Relaxed structures: Sr2GeSe4

Biaxial strain was applied to Sr2GeSe4 in the (001) plane. Positive strain is tensile. The atoms and the rest of the lattice relaxed, so that the only stress is the imposed one.

Sr2GeSe4 (Ama2), -0.75% biaxial strain in the (001) plane, relaxed in r2SCAN:
{"group": "Ama2", "cell": {"a": 10.284, "b": 10.584, "c": 7.497}, "sites": [["Ge", "4b", 0.25, 0.2737, 0.9625], ["Se", "4b", 0.25, 0.0761, 0.8116], ["Se", "4b", 0.25, 0.43, 0.7357], ["Se", "8c", 0.0614, 0.2809, 0.1421], ["Sr", "4a", 0, 0, 0.0005], ["Sr", "4b", 0.25, 0.1907, 0.4456]]}

Sr2GeSe4 (Ama2), -0.75% biaxial strain in the (001) plane, relaxed in PBEsol:
{"group": "Ama2", "cell": {"a": 10.167, "b": 10.383, "c": 7.402}, "sites": [["Ge", "4b", 0.25, 0.2753, 0.964], ["Se", "4b", 0.25, 0.0734, 0.8102], ["Se", "4b", 0.25, 0.4324, 0.7303], ["Se", "8c", 0.0578, 0.2832, 0.1452], ["Sr", "4a", 0, 0, 0.0004], ["Sr", "4b", 0.25, 0.1929, 0.4448]]}

Sr2GeSe4 (Ama2), -1.5% biaxial strain in the (001) plane, relaxed in r2SCAN:
{"group": "Ama2", "cell": {"a": 10.206, "b": 10.504, "c": 7.538}, "sites": [["Ge", "4b", 0.25, 0.2737, 0.9623], ["Se", "4b", 0.25, 0.0754, 0.8106], ["Se", "4b", 0.25, 0.4311, 0.7369], ["Se", "8c", 0.0603, 0.2818, 0.1412], ["Sr", "4a", 0, 0, 0.0019], ["Sr", "4b", 0.25, 0.1914, 0.446]]}

Sr2GeSe4 (Ama2), -1.5% biaxial strain in the (001) plane, relaxed in PBEsol:
{"group": "Ama2", "cell": {"a": 10.091, "b": 10.305, "c": 7.443}, "sites": [["Ge", "4b", 0.25, 0.2754, 0.964], ["Se", "4b", 0.25, 0.0728, 0.8091], ["Se", "4b", 0.25, 0.4335, 0.7316], ["Se", "8c", 0.0567, 0.2844, 0.1444], ["Sr", "4a", 0, 0, 0.0017], ["Sr", "4b", 0.25, 0.1936, 0.445]]}

Sr2GeSe4 (Ama2), -2.25% biaxial strain in the (001) plane, relaxed in r2SCAN:
{"group": "Ama2", "cell": {"a": 10.129, "b": 10.424, "c": 7.581}, "sites": [["Ge", "4b", 0.25, 0.2738, 0.9622], ["Se", "4b", 0.25, 0.0746, 0.8098], ["Se", "4b", 0.25, 0.4322, 0.738], ["Se", "8c", 0.0593, 0.2829, 0.1402], ["Sr", "4a", 0, 0, 0.0034], ["Sr", "4b", 0.25, 0.192, 0.4463]]}

Sr2GeSe4 (Ama2), -2.25% biaxial strain in the (001) plane, relaxed in PBEsol:
{"group": "Ama2", "cell": {"a": 10.014, "b": 10.226, "c": 7.486}, "sites": [["Ge", "4b", 0.25, 0.2754, 0.964], ["Se", "4b", 0.25, 0.0721, 0.8081], ["Se", "4b", 0.25, 0.4345, 0.7329], ["Se", "8c", 0.0556, 0.2856, 0.1435], ["Sr", "4a", 0, 0, 0.0031], ["Sr", "4b", 0.25, 0.1944, 0.4451]]}

Sr2GeSe4 (Ama2), -2.25% biaxial strain in the (001) plane, other dimensions held, relaxed in r2SCAN:
{"group": "Ama2", "cell": {"a": 10.129, "b": 10.424, "c": 7.46}, "sites": [["Ge", "4b", 0.25, 0.2751, 0.963], ["Se", "4b", 0.25, 0.0756, 0.8098], ["Se", "4b", 0.25, 0.4332, 0.7362], ["Se", "8c", 0.0585, 0.2842, 0.1419], ["Sr", "4a", 0, 0, 0.0016], ["Sr", "4b", 0.25, 0.1936, 0.4456]]}

Sr2GeSe4 (Ama2), -2.25% biaxial strain in the (001) plane, other dimensions held, relaxed in PBEsol:
{"group": "Ama2", "cell": {"a": 10.014, "b": 10.226, "c": 7.363}, "sites": [["Ge", "4b", 0.25, 0.2766, 0.9648], ["Se", "4b", 0.25, 0.0729, 0.8079], ["Se", "4b", 0.25, 0.4356, 0.7314], ["Se", "8c", 0.0546, 0.2867, 0.145], ["Sr", "4a", 0, 0, 0.0017], ["Sr", "4b", 0.25, 0.196, 0.4445]]}
